ZrScAg8 (C2/m)

ZrScAg8 was derived from ZrAg4 (Immm) by replacing 50% of the Zr by Ti in an ordered pattern, then replacing Ti by Sc.

Method
Structure relaxed by PBEsol in a DFT program. Relaxed separately: the machine-learned potential PET-MAD-S 1.6 and r2SCAN.

Computing times, on virtual CPUs of a shared AMD EPYC server
Method | k-points | One run
PBEsol | 7×7×7 | 97 s on 1 CPU
r2SCAN | 7×7×7 | 63 s on 2 CPUs
PET-MAD-S 1.6 | n/a | under 1 s on 1 CPU
One run is the wall time to compute the 10-atom cell from scratch, at fixed geometry with those k-points, plus any analysis of its bands, orbitals and charges, which differs between methods.

The density of states is a broadened average over interpolated bands, and can be 20% or more from the value at the Fermi level itself.

Structure
data_ZrScAg8
_symmetry_space_group_name_H-M 'C2/m'
_symmetry_Int_Tables_number 12
_cell_length_a 4.994
_cell_length_b 14.571
_cell_length_c 4.995
_cell_angle_alpha 90
_cell_angle_beta 105.09
_cell_angle_gamma 90
loop_
_atom_site_label
_atom_site_fract_x
_atom_site_fract_y
_atom_site_fract_z
Sc1 0 0 0
Zr1 0 0.5 0.5
Ag1 0 0.2992 0.5
Ag2 0 0.2008 0
Ag3 0 0.1028 0.5
Ag4 0 0.3971 0

Properties
Property | PBEsol | PET-MAD-S 1.6 | r2SCAN
Formation energy (eV/atom) | −0.094 | −0.068 | −0.061
Volume per atom (Å³) | 17.54 | 18.23 | 18.22
Bulk modulus (GPa) | 111 | 92 | n/a
Density of states at E_F (states/eV per atom) | 0.50 | n/a | 0.48
Shear modulus (GPa) | 32 | 30 | n/a
Debye temperature from elasticity (K) | 239 | 230 | n/a
Highest phonon at Γ (cm⁻¹) | 254 | 244 | 242

It has no band gap in PBEsol. The hybrid HSE06 in a DFT program has no result, as it relaxes the crystal to another structure.

Stability
At 0 K, PBEsol finds no imaginary vibration at the zone centre, though r2SCAN finds almost no stiffness against one strain.